Relaxed structures: CaMgSi

In CaMgSi, every Mg atom was replaced by Be, Sr or Cd. Each began in the structure of CaMgSi, and the atoms and the lattice relaxed within its symmetry.

CaMgSi (F-43m), relaxed in PBEsol (VASP):
{"group": "F-43m", "cell": {"a": 6.683}, "sites": [["Ca", "4a", 0, 0, 0], ["Mg", "4b", 0, 0, 0.5], ["Si", "4c", 0.25, 0.25, 0.25]]}

CaMgSi (F-43m), relaxed in HSE12s (VASP):
{"group": "F-43m", "cell": {"a": 6.74}, "sites": [["Ca", "4a", 0, 0, 0], ["Mg", "4b", 0, 0, 0.5], ["Si", "4c", 0.25, 0.25, 0.25]]}

CaBeSi (F-43m), unstable to distortion according to a learned potential, relaxed in PBEsol (VASP):
{"group": "F-43m", "cell": {"a": 6.206}, "sites": [["Be", "4b", 0, 0, 0.5], ["Ca", "4a", 0, 0, 0], ["Si", "4c", 0.25, 0.25, 0.25]]}

CaBeSi (F-43m), unstable to distortion according to a learned potential, relaxed in HSE12s (VASP):
{"group": "F-43m", "cell": {"a": 6.267}, "sites": [["Be", "4b", 0, 0, 0.5], ["Ca", "4a", 0, 0, 0], ["Si", "4c", 0.25, 0.25, 0.25]]}

CaSrSi (F-43m), relaxed in PBEsol (VASP):
{"group": "F-43m", "cell": {"a": 7.329}, "sites": [["Ca", "4a", 0, 0, 0], ["Si", "4c", 0.25, 0.25, 0.25], ["Sr", "4b", 0, 0, 0.5]]}

CaSrSi (F-43m), relaxed in HSE12s (VASP):
{"group": "F-43m", "cell": {"a": 7.415}, "sites": [["Ca", "4a", 0, 0, 0], ["Si", "4c", 0.25, 0.25, 0.25], ["Sr", "4b", 0, 0, 0.5]]}

CaCdSi (F-43m), relaxed in r2SCAN (VASP):
{"group": "F-43m", "cell": {"a": 6.673}, "sites": [["Ca", "4a", 0, 0, 0], ["Cd", "4b", 0, 0, 0.5], ["Si", "4c", 0.25, 0.25, 0.25]]}

CaCdSi (F-43m), relaxed in PBEsol (VASP):
{"group": "F-43m", "cell": {"a": 6.593}, "sites": [["Ca", "4a", 0, 0, 0], ["Cd", "4b", 0, 0, 0.5], ["Si", "4c", 0.25, 0.25, 0.25]]}

CaCdSi (F-43m), relaxed in HSE12s (VASP):
{"group": "F-43m", "cell": {"a": 6.7}, "sites": [["Ca", "4a", 0, 0, 0], ["Cd", "4b", 0, 0, 0.5], ["Si", "4c", 0.25, 0.25, 0.25]]}

CaCdSi (F-43m), held on the lattice of CaMgSi, relaxed in r2SCAN (VASP):
{"group": "F-43m", "cell": {"a": 6.737}, "sites": [["Ca", "4a", 0, 0, 0], ["Cd", "4b", 0, 0, 0.5], ["Si", "4c", 0.25, 0.25, 0.25]]}

CaCdSi (F-43m), held on the lattice of CaMgSi, relaxed in PBEsol (VASP):
{"group": "F-43m", "cell": {"a": 6.683}, "sites": [["Ca", "4a", 0, 0, 0], ["Cd", "4b", 0, 0, 0.5], ["Si", "4c", 0.25, 0.25, 0.25]]}

CaCdSi (F-43m), held on the lattice of CaMgSi, relaxed in HSE12s (VASP):
{"group": "F-43m", "cell": {"a": 6.739}, "sites": [["Ca", "4a", 0, 0, 0], ["Cd", "4b", 0, 0, 0.5], ["Si", "4c", 0.25, 0.25, 0.25]]}
